Relaxed structures: ZrSnSe4

Sheets with different numbers of (100) layers were taken from layered ZrSnSe4, stacked as in the bulk. Indices refer to the conventional cell of the ordered crystal (P2/m). On the hexagonal axes of the simpler crystal in which Zr and Sn aren't told apart, (100) is of the type {0001}. Each sheet stands free in vacuum, and its atoms and in-plane lattice relaxed.

A sheet of ZrSnSe4 (P2/m), 3 layers, relaxed in PBE+D3(BJ) (VASP):
18
Lattice="3.7445 0 0 0 6.7019 0 0 0 28.132" pbc="T T F"
Se 1.872 1.07 6.393
Se 0 4.559 6.396
Sn 1.872 3.351 7.932
Zr 0 0.042 8.065
Se 0 2.286 9.585
Se 1.872 5.653 9.619
Se 1.872 1.28 12.455
Se 0 4.708 12.475
Zr 0 0.222 14.066
Sn 1.872 3.573 14.066
Se 0 2.437 15.657
Se 1.872 5.866 15.677
Se 1.872 1.492 18.513
Se 0 4.86 18.547
Zr 0 0.402 20.067
Sn 1.872 3.795 20.2
Se 0 2.587 21.736
Se 1.872 6.075 21.739
